Relaxed structures: Ge2SiN4

Biaxial strain was applied to Ge2SiN4 in the (100) plane. Positive strain is tensile. The atoms and the rest of the lattice relaxed, so that the only stress is the imposed one.

Ge2SiN4 (I-42d), relaxed in LDA (CP2K):
{"group": "I-42d", "cell": {"a": 6.658, "c": 6.554}, "sites": [["Ge", "8d", 0.1329, 0.25, 0.125], ["N", "16e", 0.0249, 0.7123, 0.9005], ["Si", "4b", 0, 0, 0.5]]}

Ge2SiN4 (I-42d), -0.75% biaxial strain in the (100) plane, relaxed in r2SCAN (VASP):
{"group": "I2_12_12_1", "cell": {"a": 6.565, "b": 6.677, "c": 6.781}, "sites": [["Ge", "4b", 0.25, 0.365, 0], ["Ge", "4c", 0, 0.25, 0.6161], ["N", "8d", 0.0242, 0.4758, 0.4607], ["N", "8d", 0.2251, 0.2118, 0.7747], ["Si", "4a", 0.1242, 0, 0.25]]}

Ge2SiN4 (I-42d), -0.75% biaxial strain in the (100) plane, relaxed in PBEsol (Quantum ESPRESSO):
{"group": "I2_12_12_1", "cell": {"a": 6.565, "b": 6.685, "c": 6.793}, "sites": [["Ge", "4b", 0.25, 0.3647, 0], ["Ge", "4c", 0, 0.25, 0.616], ["N", "8d", 0.0235, 0.4765, 0.4617], ["N", "8d", 0.2257, 0.2129, 0.774], ["Si", "4a", 0.1241, 0, 0.25]]}

Ge2SiN4 (I-42d), -0.75% biaxial strain in the (100) plane, relaxed in LDA (CP2K):
{"group": "I2_12_12_1", "cell": {"a": 6.506, "b": 6.607, "c": 6.713}, "sites": [["Ge", "4b", 0.25, 0.3659, 0], ["Ge", "4c", 0, 0.25, 0.6171], ["N", "8d", 0.0245, 0.4755, 0.4621], ["N", "8d", 0.2248, 0.2132, 0.775], ["Si", "4a", 0.1241, 0, 0.25]]}

Ge2SiN4 (I-42d), -1.5% biaxial strain in the (100) plane, relaxed in r2SCAN (VASP):
{"group": "I2_12_12_1", "cell": {"a": 6.515, "b": 6.627, "c": 6.838}, "sites": [["Ge", "4b", 0.25, 0.3636, 0], ["Ge", "4c", 0, 0.25, 0.6161], ["N", "8d", 0.0232, 0.4762, 0.4605], ["N", "8d", 0.2253, 0.2129, 0.7747], ["Si", "4a", 0.1233, 0, 0.25]]}

Ge2SiN4 (I-42d), -1.5% biaxial strain in the (100) plane, relaxed in PBEsol (Quantum ESPRESSO):
{"group": "I2_12_12_1", "cell": {"a": 6.516, "b": 6.634, "c": 6.852}, "sites": [["Ge", "4b", 0.25, 0.3632, 0], ["Ge", "4c", 0, 0.25, 0.616], ["N", "8d", 0.0225, 0.4771, 0.4617], ["N", "8d", 0.2261, 0.214, 0.774], ["Si", "4a", 0.123, 0, 0.25]]}

Ge2SiN4 (I-42d), -1.5% biaxial strain in the (100) plane, relaxed in LDA (CP2K):
{"group": "I2_12_12_1", "cell": {"a": 6.456, "b": 6.558, "c": 6.769}, "sites": [["Ge", "4b", 0.25, 0.3645, 0], ["Ge", "4c", 0, 0.25, 0.6171], ["N", "8d", 0.0235, 0.476, 0.4621], ["N", "8d", 0.2251, 0.2143, 0.775], ["Si", "4a", 0.123, 0, 0.25]]}

Ge2SiN4 (I-42d), -2.25% biaxial strain in the (100) plane, relaxed in r2SCAN (VASP):
{"group": "I2_12_12_1", "cell": {"a": 6.466, "b": 6.576, "c": 6.895}, "sites": [["Ge", "4b", 0.25, 0.3621, 0], ["Ge", "4c", 0, 0.25, 0.616], ["N", "8d", 0.0221, 0.4768, 0.4605], ["N", "8d", 0.2256, 0.214, 0.7747], ["Si", "4a", 0.1223, 0, 0.25]]}

Ge2SiN4 (I-42d), -2.25% biaxial strain in the (100) plane, relaxed in PBEsol (Quantum ESPRESSO):
{"group": "I2_12_12_1", "cell": {"a": 6.466, "b": 6.584, "c": 6.912}, "sites": [["Ge", "4b", 0.25, 0.3615, 0], ["Ge", "4c", 0, 0.25, 0.6159], ["N", "8d", 0.0213, 0.4778, 0.4618], ["N", "8d", 0.2266, 0.2153, 0.7738], ["Si", "4a", 0.1218, 0, 0.25]]}

Ge2SiN4 (I-42d), -2.25% biaxial strain in the (100) plane, relaxed in LDA (CP2K):
{"group": "I2_12_12_1", "cell": {"a": 6.407, "b": 6.508, "c": 6.826}, "sites": [["Ge", "4b", 0.25, 0.3629, 0], ["Ge", "4c", 0, 0.25, 0.6171], ["N", "8d", 0.0224, 0.4767, 0.4622], ["N", "8d", 0.2256, 0.2155, 0.7749], ["Si", "4a", 0.1218, 0, 0.25]]}

Ge2SiN4 (I-42d), -2.25% biaxial strain in the (100) plane, other dimensions held, relaxed in r2SCAN (VASP):
{"group": "I2_12_12_1", "cell": {"a": 6.466, "b": 6.576, "c": 6.728}, "sites": [["Ge", "4b", 0.25, 0.3637, 0], ["Ge", "4c", 0, 0.25, 0.6156], ["N", "8d", 0.0215, 0.4786, 0.4629], ["N", "8d", 0.2273, 0.2147, 0.7722], ["Si", "4a", 0.1237, 0, 0.25]]}

Ge2SiN4 (I-42d), -2.25% biaxial strain in the (100) plane, other dimensions held, relaxed in PBEsol (Quantum ESPRESSO):
{"group": "I2_12_12_1", "cell": {"a": 6.466, "b": 6.584, "c": 6.735}, "sites": [["Ge", "4b", 0.25, 0.3631, 0], ["Ge", "4c", 0, 0.25, 0.6152], ["N", "8d", 0.0202, 0.4801, 0.4647], ["N", "8d", 0.2287, 0.2165, 0.7707], ["Si", "4a", 0.1235, 0, 0.25]]}

Ge2SiN4 (I-42d), -2.25% biaxial strain in the (100) plane, other dimensions held, relaxed in LDA (CP2K):
{"group": "I2_12_12_1", "cell": {"a": 6.407, "b": 6.508, "c": 6.657}, "sites": [["Ge", "4b", 0.25, 0.3646, 0], ["Ge", "4c", 0, 0.25, 0.6166], ["N", "8d", 0.0216, 0.4785, 0.4647], ["N", "8d", 0.2273, 0.2164, 0.7723], ["Si", "4a", 0.1235, 0, 0.25]]}
